Relaxed structures from a DFT study of interstitial As in LiNbO3 (R3c)

They can include metastable forms and reference structures, such as a clean host or a free molecule. Learned potentials proposed many of the starting structures, and made any amorphous part.

A periodic cell (AsLi16Nb16O48, charge +4, net moment 1 μB), relaxed in DD-RSH-CAM:
81
Lattice="-5.1376 -8.8986 0 -10.2753 0 0 -5.1376 -2.9662 -9.2559" pbc="T T T"
Li -5.143 -3.004 -9.151
Li -10.213 -2.929 -8.794
Nb -17.954 -10.452 -8.53
Nb -12.851 -10.398 -8.516
Nb -15.459 -5.992 -8.543
Nb -10.286 -5.975 -8.437
O -9.303 -10.71 -7.686
O -17.373 -8.921 -7.666
O -12.237 -8.889 -7.67
O -9.302 -7.302 -7.673
O -11.933 -6.181 -7.689
O -6.8 -6.243 -7.676
O -14.84 -4.481 -7.668
O -6.699 -2.808 -7.69
O -14.462 -10.67 -7.591
O -14.419 -7.283 -7.645
O -9.659 -4.456 -7.636
O -11.794 -2.828 -7.635
Li -15.439 -8.969 -7.056
Li -10.288 -9.023 -7.132
Li -7.672 -4.485 -6.987
Li -12.866 -4.441 -6.984
Nb -7.711 -7.484 -6.252
Nb -12.955 -7.424 -6.276
Nb -5.141 -3.054 -6.237
Nb -10.264 -2.996 -6.148
O -10.908 -10.394 -5.395
O -8.714 -8.786 -5.362
O -11.244 -7.656 -5.375
O -8.325 -5.973 -5.355
O -6.178 -4.315 -5.363
O -13.81 -3.267 -5.351
O -16.051 -10.379 -5.291
O -13.878 -8.745 -5.33
O -16.368 -7.707 -5.334
O -13.484 -5.952 -5.339
O -11.296 -4.312 -5.315
O -8.668 -3.242 -5.288
Li -15.434 -5.931 -4.705
Li -12.899 -1.566 -4.729
Li -7.694 -1.567 -4.729
Li -10.284 -5.944 -4.635
Nb -10.386 -8.869 -4.163
Nb -15.429 -8.917 -4.022
Nb -7.71 -4.583 -3.941
Nb -12.787 -4.476 -3.931
O -11.871 -9.208 -3.061
O -6.679 -5.818 -3.057
O -9.285 -1.336 -3.053
O -6.779 -9.144 -3.02
O -9.721 -7.533 -3.01
O -14.788 -7.419 -3.039
O -11.852 -5.778 -3.018
O -9.325 -4.809 -3.038
O -4.201 -4.658 -2.989
O -12.254 -2.954 -3.042
O -7.071 -3.035 -2.997
O -4.231 -1.364 -2.953
Li -12.775 -7.46 -2.381
Li -7.778 -7.384 -2.377
Li -10.316 -3.123 -2.347
As -5.116 -2.992 -2.091
Nb -5.08 -6.126 -1.667
Nb -7.897 -1.527 -1.703
Nb -2.492 -1.383 -1.688
Li -10.314 -8.926 -1.65
Nb -10.274 -5.989 -1.593
O -5.701 -4.335 -0.905
O -3.719 -2.842 -0.902
O -6 -1.831 -0.926
O -13.423 -8.955 -0.713
O -8.432 -8.921 -0.727
O -11.229 -7.382 -0.741
O -6.153 -7.242 -0.704
O -13.785 -6.252 -0.728
O -8.658 -6.226 -0.718
O -10.901 -4.485 -0.718
O -8.771 -2.828 -0.745
O -11.292 -1.777 -0.684
Li -12.853 -4.538 -0.099
Li -7.733 -4.492 -0.121

A periodic cell (AsLi16Nb16O48, charge +3), relaxed in DD-RSH-CAM:
81
Lattice="-5.1376 -8.8986 0 -10.2753 0 0 -5.1376 -2.9662 -9.2559" pbc="T T T"
Nb -18.028 -10.344 -8.567
Nb -15.497 -6.01 -8.636
Nb -12.91 -10.321 -8.544
Nb -10.328 -5.914 -8.503
O -14.513 -10.594 -7.66
O -9.388 -10.561 -7.686
O -17.401 -8.829 -7.662
O -14.457 -7.181 -7.708
O -11.966 -6.125 -7.657
O -14.772 -4.42 -7.734
O -9.748 -4.367 -7.703
O -11.912 -2.732 -7.675
O -6.734 -2.74 -7.681
O -12.301 -8.834 -7.64
O -9.332 -7.208 -7.643
O -6.81 -6.13 -7.65
Li -7.829 -4.361 -7.059
Li -10.359 -8.873 -7.035
Li -15.39 -8.899 -6.934
Li -12.811 -4.451 -6.945
Nb -5.109 -3.125 -6.514
Nb -7.692 -7.409 -6.336
Nb -10.355 -2.926 -6.266
Nb -12.893 -7.328 -6.239
O -8.761 -8.73 -5.366
O -14.059 -8.465 -5.378
O -13.486 -5.81 -5.359
O -11.401 -4.198 -5.37
O -6.159 -4.201 -5.395
O -8.767 -3.385 -5.436
O -16.019 -10.309 -5.338
O -11.297 -7.684 -5.324
O -16.482 -7.601 -5.315
O -8.403 -5.946 -5.326
O -13.912 -3.157 -5.343
O -10.889 -10.427 -5.239
Li -15.406 -5.898 -4.668
Li -10.448 -5.889 -4.713
Li -12.803 -1.529 -4.694
As -7.424 -1.483 -4.549
Nb -10.091 -8.82 -3.994
Nb -7.854 -4.612 -4.035
Li -5.103 -3.019 -3.986
Nb -15.482 -8.829 -3.907
Nb -12.863 -4.408 -3.923
O -7.121 -2.814 -3.308
O -11.966 -9.233 -3.228
O -4.276 -4.534 -3.062
O -6.833 -9.09 -3.043
O -9.681 -7.358 -2.998
O -14.868 -7.307 -3.031
O -11.879 -5.714 -3.042
O -6.746 -5.678 -3.043
O -9.383 -4.66 -3.028
O -12.267 -2.885 -3.049
O -4.218 -1.33 -3.028
O -9.312 -1.211 -3
Li -12.917 -7.358 -2.415
Li -10.328 -2.921 -2.429
Li -7.695 -7.391 -2.238
Li -5.089 -2.898 -1.883
Nb -10.336 -5.929 -1.6
Nb -5.183 -5.87 -1.615
Nb -2.595 -1.443 -1.598
Nb -7.797 -1.446 -1.547
O -8.758 -2.792 -0.769
O -6.15 -1.693 -0.755
O -13.517 -8.824 -0.729
O -8.345 -8.822 -0.737
O -11.356 -7.209 -0.75
O -6.214 -7.138 -0.736
O -13.844 -6.115 -0.732
O -8.733 -6.133 -0.699
O -10.974 -4.382 -0.721
O -5.786 -4.337 -0.73
O -3.623 -2.724 -0.692
O -11.255 -1.678 -0.726
Li -5.231 -8.82 -0.22
Li -2.681 -4.413 -0.122
Li -10.297 -8.893 -0.044
Li -7.721 -4.425 -0.033

A periodic cell (AsLi16Nb16O48, charge +2, net moment 1 μB), relaxed in DD-RSH-CAM:
81
Lattice="-5.1376 -8.8986 0 -10.2753 0 0 -5.1376 -2.9662 -9.2559" pbc="T T T"
Nb -15.492 -6 -8.651
Nb -17.99 -10.35 -8.597
Nb -12.908 -10.321 -8.532
Nb -10.317 -5.913 -8.5
O -14.52 -10.586 -7.656
O -9.396 -10.582 -7.69
O -17.382 -8.89 -7.677
O -14.448 -7.177 -7.71
O -11.955 -6.124 -7.651
O -6.796 -6.103 -7.714
O -14.762 -4.417 -7.717
O -9.726 -4.373 -7.696
O -11.903 -2.765 -7.692
O -6.747 -2.744 -7.674
O -12.292 -8.834 -7.635
O -9.334 -7.222 -7.646
Li -10.321 -8.868 -7.021
Li -7.805 -4.362 -7.033
Li -15.384 -8.885 -6.916
Li -12.808 -4.462 -6.939
Nb -5.09 -3.098 -6.531
Nb -7.666 -7.403 -6.368
Nb -10.364 -2.919 -6.262
Nb -12.897 -7.331 -6.232
O -14.051 -8.481 -5.381
O -13.498 -5.809 -5.359
O -11.411 -4.206 -5.373
O -6.178 -4.189 -5.394
O -8.788 -3.347 -5.418
O -16.048 -10.309 -5.341
O -8.797 -8.759 -5.319
O -11.309 -7.671 -5.31
O -16.455 -7.594 -5.304
O -8.438 -5.909 -5.274
O -13.916 -3.156 -5.332
O -10.897 -10.426 -5.22
Li -10.424 -5.886 -4.695
Li -5.147 -5.894 -4.686
Li -12.827 -1.51 -4.7
As -7.434 -1.486 -4.538
Nb -7.859 -4.637 -4.064
Nb -10.074 -8.828 -3.998
Li -5.138 -3.048 -4.003
Nb -15.5 -8.815 -3.914
Nb -12.867 -4.408 -3.922
O -7.129 -2.793 -3.288
O -11.99 -9.226 -3.22
O -4.278 -4.53 -3.056
O -6.847 -9.082 -3.034
O -9.675 -7.353 -2.984
O -14.861 -7.312 -3.021
O -11.896 -5.721 -3.047
O -6.739 -5.681 -3.031
O -9.402 -4.658 -3.008
O -12.26 -2.89 -3.047
O -4.223 -1.343 -2.993
O -9.336 -1.215 -3.016
Li -10.311 -2.923 -2.455
Li -12.905 -7.376 -2.433
Li -7.698 -7.382 -2.241
Li -5.088 -2.883 -1.889
Nb -10.311 -5.913 -1.624
Nb -5.192 -5.866 -1.616
Nb -7.787 -1.459 -1.57
Nb -2.599 -1.437 -1.6
O -11.362 -7.21 -0.759
O -8.748 -2.801 -0.789
O -13.526 -8.842 -0.75
O -8.349 -8.824 -0.724
O -6.219 -7.141 -0.732
O -13.854 -6.115 -0.732
O -8.732 -6.133 -0.69
O -10.971 -4.387 -0.734
O -5.788 -4.336 -0.724
O -3.615 -2.727 -0.688
O -11.245 -1.662 -0.742
O -6.149 -1.696 -0.741
Li -5.215 -8.805 -0.241
Li -2.661 -4.415 -0.143
Li -10.296 -8.894 -0.045
Li -7.726 -4.417 -0.021

A periodic cell (AsLi16Nb16O48, charge +1), relaxed in DD-RSH-CAM:
81
Lattice="-5.1376 -8.8986 0 -10.2753 0 0 -5.1376 -2.9662 -9.2559" pbc="T T T"
Nb -17.948 -10.384 -8.575
Nb -12.854 -10.37 -8.551
Nb -15.431 -6.063 -8.593
Nb -10.262 -5.933 -8.485
O -14.462 -10.612 -7.655
O -9.327 -10.596 -7.654
O -17.363 -8.872 -7.653
O -12.209 -8.862 -7.67
O -9.255 -7.272 -7.679
O -6.743 -6.204 -7.685
O -14.665 -4.476 -7.746
O -9.657 -4.415 -7.655
O -11.822 -2.776 -7.668
O -6.65 -2.758 -7.718
O -14.403 -7.272 -7.639
O -11.872 -6.206 -7.625
Li -10.254 -8.89 -7.099
Li -7.66 -4.45 -7.048
Li -15.409 -8.919 -6.904
Li -12.734 -4.577 -6.903
Nb -5.027 -3.193 -6.512
Nb -7.735 -7.524 -6.255
Nb -12.857 -7.482 -6.221
Nb -10.298 -2.954 -6.245
O -6.1 -4.459 -5.702
O -8.768 -8.793 -5.365
O -16.403 -7.655 -5.356
O -8.426 -5.986 -5.406
O -13.404 -5.944 -5.373
O -11.301 -4.279 -5.373
O -8.652 -3.25 -5.427
O -16.017 -10.368 -5.319
O -13.896 -8.735 -5.331
O -11.228 -7.786 -5.334
O -13.835 -3.259 -5.335
O -5.92 -1.837 -5.049
Li -15.361 -5.959 -4.733
Li -10.397 -5.987 -4.676
Li -7.969 -1.508 -4.669
Li -2.63 -1.535 -4.606
Nb -7.819 -4.636 -4.095
Nb -15.452 -8.855 -3.883
Nb -10.265 -8.869 -3.859
Nb -12.797 -4.447 -3.916
As -5.978 -3.024 -3.708
O -11.826 -5.781 -3.059
O -4.115 -4.796 -3.053
O -11.868 -9.14 -2.958
O -6.801 -9.083 -3.005
O -9.646 -7.384 -3.004
O -14.827 -7.342 -3.037
O -6.732 -5.701 -3.044
O -9.422 -4.727 -2.995
O -12.228 -2.927 -3.018
O -7.623 -2.783 -3.046
O -4.062 -1.212 -2.963
O -9.386 -1.168 -2.897
Li -10.19 -2.963 -2.382
Li -12.804 -7.392 -2.315
Li -7.681 -7.395 -2.254
Li -4.798 -2.775 -1.835
Nb -10.252 -5.897 -1.639
Nb -5.117 -5.903 -1.617
Nb -2.481 -1.431 -1.572
Nb -7.73 -1.458 -1.512
O -6.169 -7.176 -0.752
O -5.69 -4.34 -0.758
O -13.511 -8.825 -0.69
O -8.292 -8.833 -0.694
O -11.329 -7.201 -0.731
O -8.668 -6.163 -0.703
O -13.811 -6.149 -0.694
O -10.916 -4.4 -0.704
O -8.689 -2.801 -0.673
O -11.16 -1.681 -0.693
O -6.077 -1.722 -0.672
O -3.485 -2.717 -0.632
Li -15.416 -8.825 -0.202
Li -10.251 -8.88 -0.014
Li -7.643 -4.447 -0.019
Li -2.595 -4.44 -0.009

A periodic cell (AsLi16Nb16O48, net moment 1 μB), relaxed in DD-RSH-CAM:
81
Lattice="-5.1376 -8.8986 0 -10.2753 0 0 -5.1376 -2.9662 -9.2559" pbc="T T T"
Li -10.245 -2.962 -9.22
Nb -12.688 -10.672 -8.607
Nb -17.947 -10.349 -8.564
Nb -15.37 -5.977 -8.58
Nb -10.244 -5.945 -8.529
O -6.558 -3.256 -8.125
O -9.333 -10.607 -7.747
O -14.328 -7.25 -7.725
O -9.224 -7.232 -7.651
O -6.7 -6.174 -7.669
O -14.645 -4.482 -7.691
O -11.839 -2.767 -7.669
O -17.349 -8.871 -7.613
O -11.88 -6.23 -7.65
O -9.662 -4.46 -7.634
O -14.42 -10.712 -7.546
O -12.095 -9.018 -7.327
Li -15.262 -8.926 -6.965
Li -10.006 -8.879 -6.971
Li -7.684 -4.563 -7.013
Li -12.785 -4.382 -6.88
Nb -5.106 -3.08 -6.469
Nb -7.659 -7.382 -6.208
Nb -12.848 -7.295 -6.177
Nb -10.308 -2.892 -6.25
As -12.18 -10.269 -6.018
O -10.504 -10.192 -5.403
O -14.013 -8.505 -5.38
O -8.298 -5.84 -5.368
O -11.358 -4.267 -5.392
O -6.206 -4.145 -5.405
O -13.8 -3.217 -5.38
O -16.043 -10.307 -5.316
O -8.653 -8.6 -5.278
O -16.367 -7.533 -5.265
O -13.526 -5.833 -5.327
O -11.279 -7.575 -5.202
O -8.812 -3.279 -5.209
Li -2.65 -1.527 -4.691
Li -5.108 -5.861 -4.557
Li -10.336 -5.829 -4.611
Li -8.253 -1.842 -4.168
Nb -12.831 -4.399 -3.959
Nb -15.458 -8.803 -3.885
Nb -7.71 -4.493 -3.915
Nb -10.247 -8.84 -3.835
O -12.239 -2.86 -3.093
O -7.149 -2.903 -3.053
O -11.854 -9.121 -2.964
O -6.774 -9.049 -2.996
O -9.587 -7.352 -2.968
O -14.767 -7.334 -2.989
O -11.815 -5.672 -3.038
O -6.658 -5.727 -3.037
O -9.295 -4.712 -2.969
O -4.196 -4.653 -3.033
O -4.133 -1.29 -3.011
O -9.329 -1.201 -2.946
Li -5.134 -2.979 -2.393
Li -7.654 -7.414 -2.271
Li -12.808 -7.343 -2.336
Li -10.304 -2.927 -2.312
Nb -10.197 -5.947 -1.552
Nb -5.083 -5.882 -1.594
Nb -7.663 -1.463 -1.551
Nb -2.565 -1.538 -1.629
O -8.359 -8.911 -0.771
O -11.182 -1.831 -0.848
O -13.444 -8.85 -0.714
O -11.278 -7.229 -0.712
O -6.082 -7.188 -0.724
O -13.738 -6.108 -0.703
O -10.858 -4.438 -0.68
O -5.768 -4.398 -0.714
O -8.677 -2.791 -0.737
O -3.56 -2.811 -0.708
O -6.065 -1.704 -0.671
O -8.631 -6.198 -0.628
Li -15.376 -8.944 -0.258
Li -7.708 -4.431 -0.055
Li -12.814 -4.436 -0.007

A periodic cell (AsLi16Nb16O48, charge -1), relaxed in DD-RSH-CAM:
81
Lattice="-5.1376 -8.8986 0 -10.2753 0 0 -5.1376 -2.9662 -9.2559" pbc="T T T"
Nb -18.005 -10.375 -8.59
Nb -12.765 -10.348 -8.602
Nb -15.442 -5.872 -8.607
Nb -10.246 -5.934 -8.612
Li -15.384 -8.83 -7.781
O -12.17 -8.795 -7.836
O -14.381 -7.132 -7.758
O -9.335 -10.601 -7.709
O -17.351 -8.856 -7.696
O -9.25 -7.204 -7.683
O -6.754 -6.151 -7.668
O -11.892 -6.121 -7.707
O -14.81 -4.356 -7.715
O -9.704 -4.389 -7.734
O -11.859 -2.775 -7.684
O -14.456 -10.535 -7.583
O -6.711 -2.749 -7.648
Li -10.293 -8.841 -6.972
Li -12.881 -4.44 -6.964
Li -7.802 -4.389 -6.917
Nb -7.664 -7.431 -6.262
Nb -12.82 -7.256 -6.284
Nb -5.108 -2.985 -6.269
Nb -10.397 -3.004 -6.223
As -13.701 -9.461 -5.747
O -13.56 -5.699 -5.488
O -10.758 -10.319 -5.4
O -8.677 -8.707 -5.368
O -11.161 -7.616 -5.434
O -8.318 -5.942 -5.354
O -11.339 -4.365 -5.378
O -8.763 -3.381 -5.394
O -13.788 -3.147 -5.36
O -16.362 -7.61 -5.313
O -6.172 -4.193 -5.337
O -16.226 -10.535 -5.238
Li -10.282 -5.954 -4.729
Li -5.143 -5.885 -4.66
Li -2.618 -1.494 -4.597
O -13.605 -8.026 -4.531
Li -7.109 -1.826 -4.427
Nb -15.406 -8.899 -3.994
Nb -10.23 -8.87 -3.978
Nb -12.879 -4.469 -3.957
Nb -7.796 -4.504 -3.919
O -11.836 -9.252 -3.096
O -9.681 -7.36 -3.058
O -11.919 -5.797 -3.066
O -4.252 -4.725 -3.071
O -4.144 -1.285 -3.064
O -6.857 -9.188 -3.043
O -6.808 -5.744 -3.016
O -9.424 -4.68 -3.048
O -12.282 -2.993 -3.028
O -7.155 -2.984 -3.027
O -9.347 -1.251 -2.945
Li -12.952 -7.52 -2.848
O -15.054 -7.375 -2.822
Li -7.634 -7.434 -2.397
Li -10.31 -2.915 -2.371
Li -5.167 -2.986 -2.269
Nb -2.583 -1.407 -1.666
Nb -10.335 -5.937 -1.635
Nb -5.118 -5.93 -1.628
Nb -7.745 -1.465 -1.627
O -5.792 -4.371 -0.761
O -8.753 -2.763 -0.76
O -3.629 -2.76 -0.773
O -8.363 -8.855 -0.718
O -13.463 -8.841 -0.736
O -11.283 -7.22 -0.688
O -6.22 -7.209 -0.705
O -13.827 -6.107 -0.663
O -8.764 -6.149 -0.687
O -10.938 -4.433 -0.706
O -11.247 -1.703 -0.743
O -6.125 -1.7 -0.75
Li -15.397 -8.873 -0.084
Li -7.686 -4.411 -0.01
Li -2.605 -4.41 -0.027
Li -5.163 -0.056 -0.013

A periodic cell (AsLi16Nb16O48, charge +2, net moment 1 μB), relaxed in DD-RSH-CAM:
81
Lattice="-5.1376 -8.8986 0 -10.2753 0 0 -5.1376 -2.9662 -9.2559" pbc="T T T"
Nb -15.545 -5.992 -8.669
Nb -18.04 -10.339 -8.568
Nb -12.908 -10.323 -8.546
Nb -10.317 -5.919 -8.503
O -14.515 -10.595 -7.661
O -9.387 -10.539 -7.666
O -17.381 -8.819 -7.695
O -12.3 -8.834 -7.651
O -14.457 -7.157 -7.736
O -11.969 -6.119 -7.675
O -6.815 -6.123 -7.673
O -14.781 -4.399 -7.745
O -9.75 -4.366 -7.703
O -11.916 -2.728 -7.676
O -6.735 -2.736 -7.677
O -9.336 -7.212 -7.638
Li -7.829 -4.387 -7.061
Li -15.376 -8.865 -6.953
Li -10.361 -8.858 -7.006
Li -12.816 -4.453 -6.953
Nb -5.105 -3.126 -6.512
Nb -7.701 -7.468 -6.306
Nb -12.911 -7.318 -6.26
Nb -10.36 -2.924 -6.263
O -8.691 -8.758 -5.412
O -14.059 -8.477 -5.398
O -11.308 -7.655 -5.364
O -13.501 -5.803 -5.373
O -11.398 -4.215 -5.384
O -6.157 -4.198 -5.4
O -8.771 -3.387 -5.439
O -16.032 -10.313 -5.339
O -16.443 -7.577 -5.319
O -8.395 -5.952 -5.327
O -13.905 -3.157 -5.347
O -10.885 -10.414 -5.213
Li -15.407 -5.901 -4.684
Li -10.439 -5.908 -4.72
Li -12.838 -1.509 -4.647
As -7.422 -1.488 -4.528
Nb -10.126 -8.777 -3.993
Nb -7.861 -4.619 -4.04
Li -5.059 -2.979 -3.969
Nb -15.479 -8.826 -3.913
Nb -12.851 -4.418 -3.924
O -7.118 -2.83 -3.314
O -12.017 -9.257 -3.18
O -11.884 -5.741 -3.052
O -4.267 -4.541 -3.065
O -12.225 -2.922 -3.058
O -6.824 -9.081 -3.043
O -14.855 -7.308 -3.028
O -9.663 -7.319 -2.984
O -6.745 -5.682 -3.044
O -9.384 -4.653 -3.033
O -4.14 -1.419 -2.983
O -9.33 -1.214 -3.002
Li -12.919 -7.375 -2.425
Li -10.334 -2.896 -2.387
Li -7.702 -7.394 -2.251
Li -5.078 -2.871 -1.879
Nb -10.335 -5.945 -1.606
Nb -5.184 -5.868 -1.62
Nb -2.672 -1.448 -1.644
Nb -7.794 -1.43 -1.548
O -11.359 -7.222 -0.751
O -8.754 -2.794 -0.799
O -11.259 -1.714 -0.758
O -13.538 -8.819 -0.713
O -8.345 -8.827 -0.73
O -6.214 -7.141 -0.741
O -13.847 -6.112 -0.731
O -8.733 -6.133 -0.692
O -10.981 -4.4 -0.731
O -5.792 -4.339 -0.734
O -3.624 -2.747 -0.667
O -6.151 -1.682 -0.744
Li -5.268 -8.867 -0.251
Li -2.672 -4.412 -0.096
Li -10.3 -8.895 -0.032
Li -7.753 -4.404 -0.026

A periodic cell (AsLi16Nb16O48, charge +3), relaxed in r2SCAN:
81
Lattice="-5.1376 -8.8986 0 -10.2753 0 0 -5.1376 -2.9662 -9.2559" pbc="T T T"
Li -12.862 -7.389 -9.254
Nb -18.023 -10.338 -8.583
Nb -12.906 -10.319 -8.551
Nb -15.491 -5.999 -8.648
Nb -10.318 -5.915 -8.5
O -14.683 -4.409 -7.766
O -14.565 -10.535 -7.656
O -9.432 -10.517 -7.707
O -17.308 -8.81 -7.68
O -14.474 -7.254 -7.706
O -9.349 -7.299 -7.661
O -12.02 -6.071 -7.668
O -6.861 -6.06 -7.658
O -9.669 -4.342 -7.707
O -11.925 -2.811 -7.679
O -6.757 -2.814 -7.695
O -12.225 -8.812 -7.636
Li -10.345 -8.885 -6.992
Li -7.815 -4.364 -7.013
Li -15.398 -8.888 -6.898
Li -12.818 -4.447 -6.911
Nb -5.104 -3.119 -6.52
Nb -7.693 -7.401 -6.334
Nb -12.897 -7.319 -6.251
Nb -10.371 -2.918 -6.274
O -8.725 -8.801 -5.383
O -14.029 -8.561 -5.38
O -13.575 -5.791 -5.365
O -11.372 -4.281 -5.377
O -6.145 -4.256 -5.379
O -8.695 -3.306 -5.439
O -10.921 -10.405 -5.298
O -16.103 -10.28 -5.347
O -11.249 -7.636 -5.316
O -16.414 -7.521 -5.314
O -8.497 -5.933 -5.343
O -13.858 -3.115 -5.34
Li -10.435 -5.897 -4.677
Li -12.821 -1.524 -4.659
Li -5.146 -5.891 -4.621
As -7.494 -1.48 -4.577
Nb -10.094 -8.813 -3.996
Nb -7.859 -4.604 -4.023
Li -5.121 -3.001 -3.986
Nb -15.501 -8.821 -3.903
Nb -12.863 -4.413 -3.919
O -7.074 -2.819 -3.275
O -11.995 -9.185 -3.22
O -6.913 -9.031 -3.058
O -11.891 -5.798 -3.059
O -4.328 -4.494 -3.057
O -12.208 -2.862 -3.055
O -14.79 -7.285 -3.04
O -9.588 -7.321 -3.014
O -6.765 -5.765 -3.04
O -9.446 -4.595 -3.036
O -4.255 -1.406 -3.026
O -9.34 -1.288 -3.029
Li -12.902 -7.38 -2.386
Li -10.329 -2.915 -2.398
Li -7.7 -7.385 -2.216
Li -5.111 -2.905 -1.897
Nb -10.332 -5.93 -1.608
Nb -5.181 -5.87 -1.613
Nb -7.781 -1.457 -1.561
Nb -2.606 -1.44 -1.602
O -13.574 -8.803 -0.755
O -11.324 -7.303 -0.77
O -8.738 -2.871 -0.787
O -8.423 -8.796 -0.742
O -6.198 -7.213 -0.739
O -13.777 -6.074 -0.744
O -8.673 -6.07 -0.706
O -11.05 -4.362 -0.744
O -5.861 -4.322 -0.733
O -3.611 -2.791 -0.692
O -11.204 -1.625 -0.742
O -6.094 -1.648 -0.746
Li -5.219 -8.827 -0.192
Li -2.676 -4.415 -0.085
Li -10.298 -8.9 -0.009

A periodic cell (AsLi16Nb16O48, charge +1), relaxed in r2SCAN:
81
Lattice="-5.1376 -8.8986 0 -10.2753 0 0 -5.1376 -2.9662 -9.2559" pbc="T T T"
Li -12.78 -7.416 -9.254
Li -15.399 -11.852 -9.246
Li -7.73 -7.405 -9.235
Nb -17.943 -10.383 -8.586
Nb -12.862 -10.363 -8.555
Nb -15.435 -6.06 -8.6
Nb -10.259 -5.931 -8.484
O -14.591 -4.469 -7.752
O -14.531 -10.554 -7.663
O -9.379 -10.539 -7.655
O -17.279 -8.853 -7.658
O -12.14 -8.843 -7.672
O -9.273 -7.349 -7.698
O -6.804 -6.159 -7.686
O -9.582 -4.383 -7.67
O -11.852 -2.86 -7.677
O -6.674 -2.829 -7.725
O -14.421 -7.348 -7.648
O -11.929 -6.156 -7.637
Li -10.262 -8.888 -7.041
Li -7.668 -4.449 -7.027
Li -15.413 -8.917 -6.873
Li -12.744 -4.556 -6.881
Nb -5.012 -3.167 -6.521
Nb -7.729 -7.516 -6.258
Nb -12.867 -7.467 -6.228
Nb -10.298 -2.948 -6.249
O -6.088 -4.503 -5.677
O -8.753 -8.87 -5.381
O -16.345 -7.586 -5.361
O -8.51 -5.964 -5.441
O -13.481 -5.909 -5.375
O -11.276 -4.355 -5.384
O -8.601 -3.195 -5.442
O -16.106 -10.339 -5.327
O -13.877 -8.807 -5.338
O -11.179 -7.73 -5.346
O -13.777 -3.201 -5.33
O -5.95 -1.808 -5.085
Li -15.361 -5.956 -4.677
Li -10.384 -5.993 -4.649
Li -7.94 -1.512 -4.63
Li -2.618 -1.526 -4.576
Nb -7.835 -4.641 -4.102
Nb -15.45 -8.853 -3.888
Nb -10.259 -8.874 -3.879
Nb -12.775 -4.444 -3.92
As -5.935 -3.052 -3.733
O -11.842 -5.873 -3.072
O -11.915 -9.11 -2.968
O -6.854 -9.023 -3.016
O -9.561 -7.368 -3.021
O -14.741 -7.323 -3.04
O -6.735 -5.77 -3.047
O -9.489 -4.679 -3.032
O -4.142 -4.737 -3.035
O -12.145 -2.902 -3.013
O -7.585 -2.797 -3.041
O -4.075 -1.289 -2.975
O -9.409 -1.235 -2.895
Li -12.818 -7.408 -2.293
Li -10.199 -2.967 -2.347
Li -7.682 -7.388 -2.235
Li -4.808 -2.786 -1.825
Nb -10.255 -5.909 -1.657
Nb -5.12 -5.908 -1.612
Nb -2.484 -1.427 -1.576
Nb -7.735 -1.458 -1.512
O -5.761 -4.317 -0.771
O -13.593 -8.796 -0.705
O -8.377 -8.812 -0.705
O -11.304 -7.285 -0.744
O -6.154 -7.252 -0.749
O -13.75 -6.097 -0.691
O -8.612 -6.104 -0.715
O -10.996 -4.391 -0.723
O -8.678 -2.879 -0.684
O -6.025 -1.671 -0.684
O -11.111 -1.638 -0.681
O -3.466 -2.781 -0.633
Li -5.16 -8.83 -0.148
